Relaxed structures: SnSi5C6

In SnSi5C6, one Si atom in 20 (site 2 of 5) was replaced by Ga, Ge or Bi. All runs used one cell of 48 atoms, in which the atoms and the lattice relaxed.

Ga substituting for Si (site 2 of 5) in SnSi5C6 (P3m1), 1 in 20, relaxed in PBEsol (VASP):
{"group": "P3m1", "cell": {"a": 6.317, "c": 15.651}, "sites": [["C", "1a", 0, 0, 0.1919], ["C", "1a", 0, 0, 0.5595], ["C", "1b", "1/3", "2/3", 0.0391], ["C", "1b", "1/3", "2/3", 0.7178], ["C", "1c", "2/3", "1/3", 0.3587], ["C", "1c", "2/3", "1/3", 0.8767], ["C", "3d", 0.1667, 0.3335, 0.8777], ["C", "3d", 0.1733, 0.3465, 0.3608], ["C", "3d", 0.3328, 0.1664, 0.7177], ["C", "3d", 0.3356, 0.1678, 0.0378], ["C", "3d", 0.5001, 0.0002, 0.1997], ["C", "3d", 0.5002, 0.0003, 0.5608], ["Ga", "1a", 0, 0, 0.319], ["Si", "1a", 0, 0, 0.6784], ["Si", "1b", "1/3", "2/3", 0.1606], ["Si", "1b", "1/3", "2/3", 0.8392], ["Si", "1c", "2/3", "1/3", 0.9982], ["Si", "3d", 0.0035, 0.5017, 0.3211], ["Si", "3d", 0.1666, 0.3332, 0.9996], ["Si", "3d", 0.332, 0.166, 0.1592], ["Si", "3d", 0.3331, 0.1665, 0.8391], ["Si", "3d", 0.5001, 0.0002, 0.6791], ["Sn", "1c", "2/3", "1/3", 0.4975], ["Sn", "3d", 0.1676, 0.3351, 0.4969]]}

Ge substituting for Si (site 2 of 5) in SnSi5C6 (P3m1), 1 in 20, relaxed in PBEsol (VASP):
{"group": "P3m1", "cell": {"a": 6.332, "c": 15.606}, "sites": [["C", "1a", 0, 0, 0.1952], ["C", "1a", 0, 0, 0.559], ["C", "1b", "1/3", "2/3", 0.0389], ["C", "1b", "1/3", "2/3", 0.717], ["C", "1c", "2/3", "1/3", 0.359], ["C", "1c", "2/3", "1/3", 0.8768], ["C", "3d", 0.1667, 0.3334, 0.8773], ["C", "3d", 0.1714, 0.3427, 0.3606], ["C", "3d", 0.333, 0.1665, 0.717], ["C", "3d", 0.3343, 0.1671, 0.0382], ["C", "3d", 0.5, 0.0001, 0.1997], ["C", "3d", 0.5004, 0.0007, 0.5599], ["Ge", "1a", 0, 0, 0.3209], ["Si", "1a", 0, 0, 0.6774], ["Si", "1b", "1/3", "2/3", 0.1601], ["Si", "1b", "1/3", "2/3", 0.838], ["Si", "1c", "2/3", "1/3", 0.9981], ["Si", "3d", 0.0006, 0.5003, 0.3212], ["Si", "3d", 0.1667, 0.3335, 0.9988], ["Si", "3d", 0.3331, 0.1666, 0.8379], ["Si", "3d", 0.3344, 0.1672, 0.1591], ["Si", "3d", 0.5001, 0.0003, 0.6778], ["Sn", "1c", "2/3", "1/3", 0.4999], ["Sn", "3d", 0.1673, 0.3345, 0.5006]]}

Bi substituting for Si (site 2 of 5) in SnSi5C6 (P3m1), 1 in 20, spin-polarized, relaxed in PBEsol (VASP):
{"group": "P3m1", "cell": {"a": 6.383, "c": 15.683}, "sites": [["Bi", "1a", 0, 0, 0.3196], ["C", "1a", 0, 0, 0.1809], ["C", "1a", 0, 0, 0.5587], ["C", "1b", "1/3", "2/3", 0.0384], ["C", "1b", "1/3", "2/3", 0.7174], ["C", "1c", "2/3", "1/3", 0.3596], ["C", "1c", "2/3", "1/3", 0.875], ["C", "3d", 0.0005, 0.5002, 0.1992], ["C", "3d", 0.1668, 0.3337, 0.8772], ["C", "3d", 0.1865, 0.373, 0.3659], ["C", "3d", 0.3321, 0.1661, 0.7175], ["C", "3d", 0.3373, 0.1686, 0.0357], ["C", "3d", 0.5017, 0.0033, 0.5619], ["Si", "1a", 0, 0, 0.6781], ["Si", "1b", "1/3", "2/3", 0.1593], ["Si", "1b", "1/3", "2/3", 0.8385], ["Si", "1c", "2/3", "1/3", 0.9956], ["Si", "3d", 0.0003, 0.5001, 0.3208], ["Si", "3d", 0.1671, 0.3342, 0.9985], ["Si", "3d", 0.3325, 0.1663, 0.8382], ["Si", "3d", 0.3396, 0.1698, 0.1555], ["Si", "3d", 0.5005, 0.0011, 0.6795], ["Sn", "1c", "2/3", "1/3", 0.5008], ["Sn", "3d", 0.1691, 0.3383, 0.5044]]}
